Crystal record: AuAlSn (Pmmn)

AuAlSn was built from AuAl2 (Fm-3m) by making a 2 + 2 superlattice of Al and Sn (110) planes.

PBEsol: plane-wave DFT (VASP), gave the structure
HSE06: hybrid DFT (VASP), at the PBEsol geometry
SevenNet-l3i5: machine-learned potential, relaxed for itself
r2SCAN: meta-GGA DFT (VASP), relaxed for itself

Computing times, on virtual CPUs of a shared Intel Xeon server
Method | k-points | One run
PBEsol (VASP) | 7×5×4 | 4.3 min on 1 CPU
r2SCAN (VASP) | 7×5×4 | 2.9 min on 4 CPUs
HSE06 (VASP) | 8×6×4 | 62 min on 16 CPUs
SevenNet-l3i5 | n/a | under 1 s on 1 CPU
One run is the wall time to compute the 12-atom cell from scratch, at fixed geometry with those k-points, plus any analysis of its bands, orbitals and charges, which differs between methods. HSE06 (VASP) takes its exact exchange from every second k-point along each axis.

PBEsol: This metal's shear constants change too much with the k-mesh or smearing to give. HSE06 tends to make a metal's bands too wide and its moments too large, so a GGA is often nearer to measurement. The density of states is a broadened average over interpolated bands, and can be 20% or more from the value at the Fermi level itself.

The crystal is orthorhombic (Pmmn). Its primitive cell in fractional coordinates:
a, b, c = 4.396, 6.404, 9.144 Å; α, β, γ = 90°, 90°, 90°
Sn 0.5 0.2615 0.992
Sn 0 0.7615 0.258
Sn 0.5 0.7385 0.992
Sn 0 0.2385 0.258
Al 0.5 0.2349 0.5162
Al 0 0.7349 0.7338
Al 0.5 0.7651 0.5162
Al 0 0.2651 0.7338
Au 0 0 0.9516
Au 0 0 0.5227
Au 0.5 0.5 0.2984
Au 0.5 0.5 0.7273

Formation energy (eV/atom): PBEsol gives −0.275, SevenNet-l3i5 gives −0.243, r2SCAN gives −0.233
Volume per atom (Å³): PBEsol gives 21.45, SevenNet-l3i5 gives 22.47, r2SCAN gives 21.80
Bulk modulus (GPa): PBEsol gives 83
Density of states within 0.4 eV of E_F (states/eV per atom): PBEsol gives 0.32, HSE06 gives 0.25, r2SCAN gives 0.30

It has no band gap in PBEsol. It has none in HSE06 either.

At 0 K, PBEsol finds no imaginary vibration at the zone centre, though SevenNet-l3i5 finds almost no stiffness against one strain.